Relaxed structures: CoNiF4

In CoNiF4, one Co atom in 4 was replaced by Cr or Fe. All runs used one cell of 24 atoms, in which the atoms and the lattice relaxed.

Cr substituting for Co in CoNiF4 (Cmmm), 1 in 4, spin-polarized, relaxed in PBE (Quantum ESPRESSO):
{"group": "Immm", "cell": {"a": 6.674, "b": 6.743, "c": 12.605}, "sites": [["Co", "2c", 0, 0, 0.5], ["Co", "4i", 0, 0, 0.2524], ["Cr", "2a", 0, 0, 0], ["F", "4e", 0.2036, 0.5, 0.5], ["F", "4f", 0.1969, 0.5, 0], ["F", "8l", 0, 0.1906, 0.1179], ["F", "8l", 0, 0.1998, 0.3754], ["F", "8m", 0.1975, 0.5, 0.2475], ["Ni", "4j", 0, 0.5, 0.1236], ["Ni", "4j", 0, 0.5, 0.3734]]}

Fe substituting for Co in CoNiF4 (Cmmm), 1 in 4, spin-polarized, relaxed in PBE (Quantum ESPRESSO):
{"group": "Immm", "cell": {"a": 6.676, "b": 6.71, "c": 12.631}, "sites": [["Co", "2c", 0, 0, 0.5], ["Co", "4i", 0, 0, 0.2511], ["F", "4e", 0.199, 0.5, 0.5], ["F", "4f", 0.1959, 0.5, 0], ["F", "8l", 0, 0.198, 0.1247], ["F", "8l", 0, 0.1989, 0.3753], ["F", "8m", 0.1965, 0.5, 0.2496], ["Fe", "2a", 0, 0, 0], ["Ni", "4j", 0, 0.5, 0.1249], ["Ni", "4j", 0, 0.5, 0.3739]]}
